Crystal record: Nb3MoN4 (Amm2)

This crystal was built from Nb3WN4 (Amm2; itself made from NbN by substitution) by replacing W by Mo.

The DFT code relaxed the cell in PBEsol, with the DFT code's soft PAW datasets, plane waves to 420 eV, Gaussian smearing of 0.1 eV. A copy was also relaxed with the machine-learned potential PET-OMat-S.

Computing times, on virtual CPUs of a shared Intel Xeon (Granite Rapids) server
Method | k-points | One run
PBEsol | 12×7×7 | 1.7 min on 1 CPU
r2SCAN+SOC | 12×7×7 | 5.6 min on 2 CPUs
PET-OMat-S | n/a | under 1 s on 1 CPU
One run is the wall time to compute the 8-atom cell from scratch, at fixed geometry with those k-points, plus any analysis of its bands, orbitals and charges, which differs between methods.

The density of states is a broadened average over interpolated bands, and can be 20% or more from the value at the Fermi level itself.

Formation energy (eV/atom): PBEsol gives −1.135, PET-OMat-S gives −0.960
Volume per atom (Å³): PBEsol gives 10.46, PET-OMat-S gives 10.86
Bulk modulus (GPa): PET-OMat-S gives 326
Density of states at E_F (states/eV per atom): PBEsol gives 0.28

It has no band gap in PBEsol, and the states at the Fermi level are mainly Nb d and Mo d.

At 0 K, PET-OMat-S finds no imaginary vibration in a supercell of 16 atoms.

data_Nb3MoN4
_symmetry_space_group_name_H-M 'Amm2'
_symmetry_Int_Tables_number 38
_cell_length_a 2.918
_cell_length_b 5.675
_cell_length_c 10.102
_cell_angle_alpha 90
_cell_angle_beta 90
_cell_angle_gamma 90
loop_
_atom_site_label
_atom_site_fract_x
_atom_site_fract_y
_atom_site_fract_z
N1 0.5 0.2482 0.1659
N2 0 0.2499 0.4175
Nb1 0.5 0 0.8356
Nb2 0.5 0 0.3312
Nb3 0 0 0.583
Mo1 0 0 0.0833